Crystal record: MnNi2Zn (Pmmm)

The starting structure is that of PtZn (P4/mmm), with Pt replaced by Ni and half of the Zn replaced by Mn in one ordered arrangement.

We optimised the atoms and lattice with plane-wave PBE in GPAW, keeping the symmetry. We then ran r2SCAN+rVV10 (VASP) on the result.

Computing times, on virtual CPUs of a shared server
Method | k-points | One run
PBE (GPAW) | 13×11×7 | 1.8 min on 8 CPUs
r2SCAN+rVV10 (VASP) | 13×11×7 | not given
One run is the wall time to compute the 4-atom cell from scratch, at fixed geometry with those k-points, plus any analysis of its bands, orbitals and charges, which differs between methods.

The density of states is a broadened average over interpolated bands, and can be 20% or more from the value at the Fermi level itself. The formation energy's elemental references include antiferromagnetic fcc Mn. The Fermi velocity is from interpolated bands, which at times puts it 10 to 20% too low. Bulk MnNi2Zn was computed with parallel spins. At its relaxed geometry under PBE, the lower of two antiparallel starts ends within 15 meV per magnetic atom, so the true order is left open. The k-mesh alone can make changes of about 3% in the density of states, so its trend here is hardly resolved.

The crystal is orthorhombic (Pmmm). Its primitive cell in JSON:
{"lattice_angstrom": [[0.0, 2.7825, 0.0], [3.1913, 0.0, 0.0], [0.0, 0.0, -5.4767]], "species": ["Mn", "Ni", "Ni", "Zn"], "fractional": [[0.5, 0.5, 0.5], [0.0, 0.0, 0.7485], [0.0, 0.0, 0.2515], [0.5, 0.5, 0.0]]}

Property | PBE | r2SCAN+rVV10
Formation energy (eV/atom) | −0.152 | n/a
Spin moment per atom (μB) | 1.08 | 1.18
Volume per atom (Å³) | 12.16 | n/a
Density of states at E_F (states/eV per atom) | 0.44 | 0.36
Mean Fermi velocity (10⁵ m/s) | 4.5 | 5.8

It has no band gap in PBE, and the states at the Fermi level are mainly Ni d and Mn d. The machine-learned potential SevenNet-l3i5 has no result, as it relaxes the parent to another structure.